Relaxed structures: Si3As4

In Si3As4, one Si atom in 12 (site 2 of 2) was replaced by Al, Ga or In. All runs used one cell of 28 atoms, in which the atoms and the lattice relaxed.

Al substituting for Si (site 2 of 2) in Si3As4 (P31c), 1 in 12, relaxed in PBEsol:
28
Lattice="-0.017 0.0228 7.1589 -5.0549 8.7982 0.0394 -5.064 -8.8033 -0.0163" pbc="T T T"
As -5.052 -8.748 0.525
As -5.013 -2.948 0.479
Si -7.084 -3.739 1.34
Si -4.736 -0.723 1.317
Si -3.278 -4.32 1.383
As -6.589 0.653 2.007
As -2.345 2.762 1.975
As -6.246 5.423 2.054
As -8.434 -2.924 3.096
As -3.368 0.06 3.074
As -8.443 2.821 3.095
Si -5.635 -6.568 3.522
Si -1.77 -1.634 3.528
Si -7.886 -0.67 3.577
As -5.049 2.968 4.042
As -5.092 8.757 4.14
Si -4.774 0.754 4.922
Si -7.137 3.794 4.888
Si -3.291 4.317 4.961
As -6.23 -5.416 5.521
As -2.476 -2.752 5.471
As -6.641 -0.642 5.62
As -3.333 0.014 6.65
As -8.436 -2.922 6.682
As -8.412 2.993 6.697
Si -1.688 1.668 7.139
Al -5.7 6.56 7.096
Si -7.908 0.741 7.17

Ga substituting for Si (site 2 of 2) in Si3As4 (P31c), 1 in 12, relaxed in PBEsol:
28
Lattice="-0.0214 -0.0096 7.158 -5.0718 8.7962 0.0036 -5.0614 -8.7902 0.0257" pbc="T T T"
As -5.016 -2.944 0.494
As -5.058 -8.755 0.554
Si -4.747 -0.715 1.322
Si -3.284 -4.313 1.407
Si -7.084 -3.747 1.357
As -2.342 2.742 1.944
As -6.614 0.652 2.007
As -6.259 5.403 2.067
As -3.371 0.052 3.08
As -8.464 2.832 3.089
As -3.385 5.85 3.08
Si -5.638 -6.577 3.537
Si -1.772 -1.635 3.561
Si -7.91 -0.68 3.575
As -5.076 2.961 4.031
As -0.035 -0.045 4.119
Si -4.795 0.752 4.912
Si -7.158 3.791 4.891
Si -3.302 4.298 4.935
As -6.244 -5.435 5.535
As -2.468 -2.741 5.525
As -6.65 -0.649 5.608
As -3.371 -0.005 6.639
As -8.412 -2.916 6.694
As -8.44 2.962 6.686
Si -1.692 1.622 7.104
Ga -5.679 6.466 7.107
Si -7.932 0.708 7.161
